Relaxed structures: PtNi2Sn4

One point defect at a time was put into PtNi2Sn4: Sn vacancy (10-fold site); Pt-on-Sn antisite (10-fold site); Sn interstitial. The perfect cell has 28 atoms. Its lattice was held, and the atoms relaxed.

A neutral Sn vacancy (10-fold site) in PtNi2Sn4 (R-3m), 28-atom cell, relaxed in r2SCAN:
{"group": "R3m", "cell": {"a": 8.318, "c": 26.791}, "sites": [["Ni", "3a", 0, 0, 0.0932], ["Ni", "3a", 0, 0, 0.8997], ["Ni", "9b", 0.0025, 0.5012, 0.0988], ["Ni", "9b", 0.1734, 0.3469, 0.2365], ["Pt", "3a", 0, 0, 0.996], ["Pt", "9b", 0.0071, 0.5036, 0.0005], ["Sn", "3a", 0, 0, 0.3902], ["Sn", "3a", 0, 0, 0.6198], ["Sn", "3a", 0, 0, 0.7988], ["Sn", "9b", 0.0006, 0.5003, 0.1982], ["Sn", "9b", 0.0262, 0.5131, 0.805], ["Sn", "9b", 0.1681, 0.3361, 0.7153], ["Sn", "9b", 0.1695, 0.339, 0.9462]]}

A neutral Sn vacancy (10-fold site) in PtNi2Sn4 (R-3m), 28-atom cell, relaxed in PBEsol:
{"group": "R3m", "cell": {"a": 8.283, "c": 26.661}, "sites": [["Ni", "3a", 0, 0, 0.1003], ["Ni", "3a", 0, 0, 0.9075], ["Ni", "9b", 0.0124, 0.5062, 0.0967], ["Ni", "9b", 0.1681, 0.3363, 0.2344], ["Pt", "3a", 0, 0, 0.0043], ["Pt", "9b", 0.1705, 0.341, 0.3327], ["Sn", "3a", 0, 0, 0.2013], ["Sn", "3a", 0, 0, 0.3803], ["Sn", "3a", 0, 0, 0.61], ["Sn", "9b", 0.0025, 0.5013, 0.6182], ["Sn", "9b", 0.0065, 0.5033, 0.3871], ["Sn", "9b", 0.1673, 0.3346, 0.1349], ["Sn", "9b", 0.1807, 0.3615, 0.5282]]}

A neutral Pt-on-Sn antisite (10-fold site) in PtNi2Sn4 (R-3m), 28-atom cell, relaxed in r2SCAN:
{"group": "R3m", "cell": {"a": 8.318, "c": 26.791}, "sites": [["Ni", "3a", 0, 0, 0.0924], ["Ni", "3a", 0, 0, 0.9003], ["Ni", "9b", 0.0041, 0.5021, 0.0999], ["Ni", "9b", 0.1683, 0.3366, 0.2366], ["Pt", "3a", 0, 0, 0.1955], ["Pt", "3a", 0, 0, 0.9964], ["Pt", "9b", 0.0021, 0.5011, 0.0013], ["Sn", "3a", 0, 0, 0.3867], ["Sn", "3a", 0, 0, 0.6168], ["Sn", "3a", 0, 0, 0.7998], ["Sn", "9b", 0.0017, 0.5008, 0.1997], ["Sn", "9b", 0.0199, 0.5099, 0.8042], ["Sn", "9b", 0.1674, 0.3347, 0.716], ["Sn", "9b", 0.1722, 0.3443, 0.9464]]}

A neutral Pt-on-Sn antisite (10-fold site) in PtNi2Sn4 (R-3m), 28-atom cell, relaxed in PBEsol:
{"group": "R3m", "cell": {"a": 8.283, "c": 26.661}, "sites": [["Ni", "3a", 0, 0, 0.0996], ["Ni", "3a", 0, 0, 0.9077], ["Ni", "9b", 0.0027, 0.5014, 0.0966], ["Ni", "9b", 0.169, 0.3381, 0.2335], ["Pt", "3a", 0, 0, 0.0037], ["Pt", "3a", 0, 0, 0.804], ["Pt", "9b", 0.1677, 0.3354, 0.332], ["Sn", "3a", 0, 0, 0.2005], ["Sn", "3a", 0, 0, 0.3831], ["Sn", "3a", 0, 0, 0.6134], ["Sn", "9b", 0.0015, 0.5007, 0.6175], ["Sn", "9b", 0.0114, 0.5057, 0.3868], ["Sn", "9b", 0.1676, 0.3352, 0.1335], ["Sn", "9b", 0.1769, 0.3537, 0.5294]]}

A neutral Sn interstitial in PtNi2Sn4 (R-3m), 28-atom cell, relaxed in r2SCAN:
29
Lattice="8.3176 0 0 4.1588 -7.2033 0 -4.1588 2.4011 -8.9305" pbc="T T T"
Pt 4.128 -4.752 -8.87
Sn 0.226 -4.671 -8.855
Pt 2.107 -1.252 -8.87
Pt -2.023 -1.168 -8.832
Sn 4.184 -2.386 -7.509
Sn 0.048 -2.199 -7.4
Sn -1.88 1.141 -7.4
Sn 2.009 1.16 -7.326
Ni 8.375 -4.769 -6.322
Ni 4.206 -4.783 -6.186
Ni 2.119 -1.169 -6.186
Ni 6.284 -1.174 -6.218
Sn 6.282 -3.584 -5.382
Sn 4.196 0.029 -5.382
Sn 2.152 -3.56 -5.344
Sn 0.074 0.043 -5.214
Sn 8.385 -4.763 -3.659
Sn 6.281 -1.176 -3.692
Sn 4.247 -4.749 -3.496
Sn 2.169 -1.151 -3.496
Ni 2.168 -3.55 -2.686
Ni 6.334 -3.539 -2.656
Ni 4.261 0.052 -2.656
Ni 0.132 0.076 -2.547
Sn 6.474 -5.867 -1.471
Sn 10.259 -5.724 -1.419
Sn 8.49 -2.66 -1.419
Sn 4.123 -2.422 -1.321
Pt 6.476 -1.063 -1.075

A neutral Sn interstitial in PtNi2Sn4 (R-3m), 28-atom cell, relaxed in PBEsol:
29
Lattice="8.2828 0 0 4.1414 -7.1731 0 -4.1414 2.391 -8.8869" pbc="T T T"
Sn 0.225 -4.652 -8.819
Pt 4.112 -4.737 -8.825
Pt -2.015 -1.163 -8.784
Pt 2.095 -1.243 -8.825
Sn 4.165 -2.377 -7.477
Sn 0.049 -2.192 -7.362
Sn -1.874 1.139 -7.362
Sn 2.001 1.156 -7.294
Ni 8.343 -4.747 -6.295
Ni 4.189 -4.76 -6.159
Ni 2.114 -1.165 -6.159
Ni 6.256 -1.17 -6.193
Sn 6.258 -3.571 -5.358
Sn 4.178 0.032 -5.358
Sn 2.144 -3.544 -5.32
Sn 0.077 0.045 -5.192
Sn 6.257 -1.169 -3.682
Sn 8.35 -4.743 -3.64
Sn 4.232 -4.73 -3.475
Sn 2.161 -1.143 -3.475
Ni 2.16 -3.535 -2.671
Ni 6.307 -3.514 -2.634
Ni 4.252 0.046 -2.634
Ni 0.119 0.069 -2.532
Sn 6.452 -5.839 -1.463
Sn 10.22 -5.699 -1.407
Sn 8.457 -2.646 -1.407
Sn 4.098 -2.416 -1.308
Pt 6.435 -1.067 -1.077
